Relaxed structures: AuAg4Sn

The outermost plane of Sn on both faces of a (010) film of AuAg4Sn was replaced by Ga, In or Sb. The film has 36 atoms in its cell. They relaxed, at the in-plane lattice that an earlier step gave it.

A (010) film of AuAg4Sn, about 9 Å thick (on the ordered crystal's own axes), relaxed in PBEsol:
36
Lattice="14.7879 0 0 0 4.6921 0 0 0 20.7001" pbc="T T F"
Sn 13.943 2.346 6.428
Ag 7.688 0 6.622
Ag 3.824 2.346 6.615
Au 2.383 0 6.845
Ag 12.317 0 6.76
Ag 9.247 2.346 6.781
Sn 6.503 2.346 7.426
Ag 4.941 0 7.867
Ag 1.492 2.346 8.073
Au 9.952 0 8.196
Ag 14.679 0 8.19
Ag 11.614 2.346 8.179
Ag 7.353 0 9.451
Ag 4.074 2.346 9.457
Au 2.409 0 9.634
Ag 9.111 2.346 9.632
Ag 12.279 0 9.786
Sn 13.974 2.346 9.797
Ag 4.885 0 10.914
Sn 6.58 2.346 10.903
Au 9.803 0 11.066
Ag 1.718 2.346 11.068
Ag 14.747 0 11.249
Ag 11.468 2.346 11.243
Au 2.558 0 12.504
Ag 7.285 0 12.51
Ag 4.22 2.346 12.521
Ag 8.886 2.346 12.627
Ag 12.335 0 12.833
Sn 13.897 2.346 13.275
Ag 4.923 0 13.94
Au 9.777 0 13.855
Ag 1.853 2.346 13.919
Ag 0.294 0 14.079
Ag 11.218 2.346 14.085
Sn 6.549 2.346 14.272

A (010) film of AuAg4Sn, about 9 Å thick (on the ordered crystal's own axes), with Ga for the outermost Sn, relaxed in PBEsol:
36
Lattice="14.7879 0 0 0 4.6921 0 0 0 20.8421" pbc="T T F"
Ag 7.703 0 6.692
Ag 3.801 2.346 6.727
Ag 9.256 2.346 6.844
Ag 12.398 0 6.894
Ga 13.884 2.346 6.922
Au 2.375 0 6.963
Sn 6.495 2.346 7.497
Ag 4.943 0 7.97
Au 9.986 0 8.226
Ag 1.458 2.346 8.179
Ag 14.692 0 8.309
Ag 11.609 2.346 8.282
Ag 7.394 0 9.495
Ag 4.028 2.346 9.54
Au 2.395 0 9.74
Ag 9.116 2.346 9.675
Ag 12.291 0 9.892
Sn 13.959 2.346 10.037
Sn 6.566 2.346 10.806
Ag 4.898 0 10.951
Au 9.789 0 11.102
Ag 1.722 2.346 11.167
Ag 0 0 11.347
Ag 11.421 2.346 11.302
Ag 7.299 0 12.533
Au 2.592 0 12.616
Ag 4.215 2.346 12.56
Ag 8.852 2.346 12.663
Ag 12.337 0 12.872
Sn 13.889 2.346 13.345
Ag 5.004 0 13.948
Au 9.769 0 13.879
Ga 6.49 2.346 13.92
Ag 1.862 2.346 13.998
Ag 11.195 2.346 14.115
Ag 0.309 0 14.151

A (010) film of AuAg4Sn, about 9 Å thick (on the ordered crystal's own axes), with In for the outermost Sn, relaxed in PBEsol:
36
Lattice="14.7879 0 0 0 4.6921 0 0 0 20.8421" pbc="T T F"
In 13.972 2.346 6.55
Ag 7.693 0 6.699
Ag 3.794 2.346 6.74
Ag 12.337 0 6.817
Ag 9.258 2.346 6.832
Au 2.34 0 6.951
Sn 6.495 2.346 7.509
Ag 4.92 0 7.971
Au 9.979 0 8.231
Ag 1.489 2.346 8.222
Ag 14.664 0 8.287
Ag 11.623 2.346 8.256
Ag 7.38 0 9.503
Ag 4.058 2.346 9.565
Au 2.406 0 9.741
Ag 9.112 2.346 9.666
Ag 12.293 0 9.856
Sn 13.972 2.346 9.968
Sn 6.578 2.346 10.874
Ag 4.899 0 10.986
Au 9.8 0 11.102
Ag 1.718 2.346 11.176
Ag 14.774 0 11.339
Ag 11.452 2.346 11.277
Au 2.585 0 12.612
Ag 7.27 0 12.555
Ag 4.229 2.346 12.587
Ag 8.883 2.346 12.62
Ag 12.314 0 12.871
Sn 13.889 2.346 13.333
Au 9.734 0 13.891
Ag 4.943 0 14.025
Ag 1.864 2.346 14.01
Ag 0.299 0 14.143
Ag 11.188 2.346 14.102
In 6.578 2.346 14.293

A (010) film of AuAg4Sn, about 9 Å thick (on the ordered crystal's own axes), with Sb for the outermost Sn, relaxed in PBEsol:
36
Lattice="14.7879 0 0 0 4.6921 0 0 0 20.8421" pbc="T T F"
Sb 13.944 2.346 6.513
Ag 7.665 0 6.7
Ag 3.849 2.346 6.656
Ag 12.322 0 6.846
Au 2.415 0 6.86
Ag 9.215 2.346 6.878
Sn 6.494 2.346 7.533
Ag 4.936 0 7.959
Ag 1.513 2.346 8.118
Ag 14.698 0 8.229
Ag 11.61 2.346 8.231
Au 9.943 0 8.276
Ag 4.072 2.346 9.514
Ag 7.36 0 9.556
Au 2.398 0 9.668
Ag 9.129 2.346 9.721
Sn 13.962 2.346 9.849
Ag 12.258 0 9.871
Ag 4.864 0 10.971
Sn 6.568 2.346 10.994
Ag 1.735 2.346 11.121
Au 9.792 0 11.174
Ag 14.754 0 11.286
Ag 11.466 2.346 11.328
Au 2.549 0 12.566
Ag 7.304 0 12.613
Ag 4.216 2.346 12.611
Ag 8.907 2.346 12.724
Ag 12.33 0 12.883
Sn 13.888 2.346 13.309
Ag 4.928 0 13.996
Au 9.809 0 13.982
Ag 1.821 2.346 13.964
Ag 0.271 0 14.143
Ag 11.243 2.346 14.187
Sb 6.55 2.346 14.329
